Relaxed structures: CaS

Biaxial strain was applied to CaS in the (001) plane. Positive strain is tensile. The atoms and the rest of the lattice relaxed, so that the only stress is the imposed one.

CaS (Fm-3m), relaxed in PBE+D3(BJ) (GPAW):
{"group": "Fm-3m", "cell": {"a": 5.64}, "sites": [["Ca", "4a", 0, 0, 0], ["S", "4b", 0, 0, 0.5]]}

CaS (Fm-3m), +0.8% biaxial strain in the (001) plane, relaxed in PBEsol (Quantum ESPRESSO):
{"group": "I4/mmm", "cell": {"a": 4.014, "c": 5.617}, "sites": [["Ca", "2a", 0, 0, 0], ["S", "2b", 0, 0, 0.5]]}

CaS (Fm-3m), +0.8% biaxial strain in the (001) plane, relaxed in PBE+D3(BJ) (GPAW):
{"group": "I4/mmm", "cell": {"a": 4.02, "c": 5.627}, "sites": [["Ca", "2a", 0, 0, 0], ["S", "2b", 0, 0, 0.5]]}

CaS (Fm-3m), +0.8% biaxial strain in the (001) plane, relaxed in LDA (SIESTA):
{"group": "I4/mmm", "cell": {"a": 3.975, "c": 5.564}, "sites": [["Ca", "2a", 0, 0, 0], ["S", "2b", 0, 0, 0.5]]}

CaS (Fm-3m), +1.6% biaxial strain in the (001) plane, relaxed in PBEsol (Quantum ESPRESSO):
{"group": "I4/mmm", "cell": {"a": 4.046, "c": 5.602}, "sites": [["Ca", "2a", 0, 0, 0], ["S", "2b", 0, 0, 0.5]]}

CaS (Fm-3m), +1.6% biaxial strain in the (001) plane, relaxed in PBE+D3(BJ) (GPAW):
{"group": "I4/mmm", "cell": {"a": 4.052, "c": 5.613}, "sites": [["Ca", "2a", 0, 0, 0], ["S", "2b", 0, 0, 0.5]]}

CaS (Fm-3m), +1.6% biaxial strain in the (001) plane, relaxed in LDA (SIESTA):
{"group": "I4/mmm", "cell": {"a": 4.007, "c": 5.551}, "sites": [["Ca", "2a", 0, 0, 0], ["S", "2b", 0, 0, 0.5]]}

CaS (Fm-3m), +2.4% biaxial strain in the (001) plane, relaxed in PBEsol (Quantum ESPRESSO):
{"group": "I4/mmm", "cell": {"a": 4.078, "c": 5.588}, "sites": [["Ca", "2a", 0, 0, 0], ["S", "2b", 0, 0, 0.5]]}

CaS (Fm-3m), +2.4% biaxial strain in the (001) plane, relaxed in PBE+D3(BJ) (GPAW):
{"group": "I4/mmm", "cell": {"a": 4.084, "c": 5.6}, "sites": [["Ca", "2a", 0, 0, 0], ["S", "2b", 0, 0, 0.5]]}

CaS (Fm-3m), +2.4% biaxial strain in the (001) plane, relaxed in LDA (SIESTA):
{"group": "I4/mmm", "cell": {"a": 4.039, "c": 5.537}, "sites": [["Ca", "2a", 0, 0, 0], ["S", "2b", 0, 0, 0.5]]}

CaS (Fm-3m), +2.4% biaxial strain in the (001) plane, other dimensions held, relaxed in PBEsol (Quantum ESPRESSO):
{"group": "I4/mmm", "cell": {"a": 4.078, "c": 5.632}, "sites": [["Ca", "2a", 0, 0, 0], ["S", "2b", 0, 0, 0.5]]}

CaS (Fm-3m), +2.4% biaxial strain in the (001) plane, other dimensions held, relaxed in PBE+D3(BJ) (GPAW):
{"group": "I4/mmm", "cell": {"a": 4.084, "c": 5.64}, "sites": [["Ca", "2a", 0, 0, 0], ["S", "2b", 0, 0, 0.5]]}

CaS (Fm-3m), +2.4% biaxial strain in the (001) plane, other dimensions held, relaxed in LDA (SIESTA):
{"group": "I4/mmm", "cell": {"a": 4.039, "c": 5.578}, "sites": [["Ca", "2a", 0, 0, 0], ["S", "2b", 0, 0, 0.5]]}
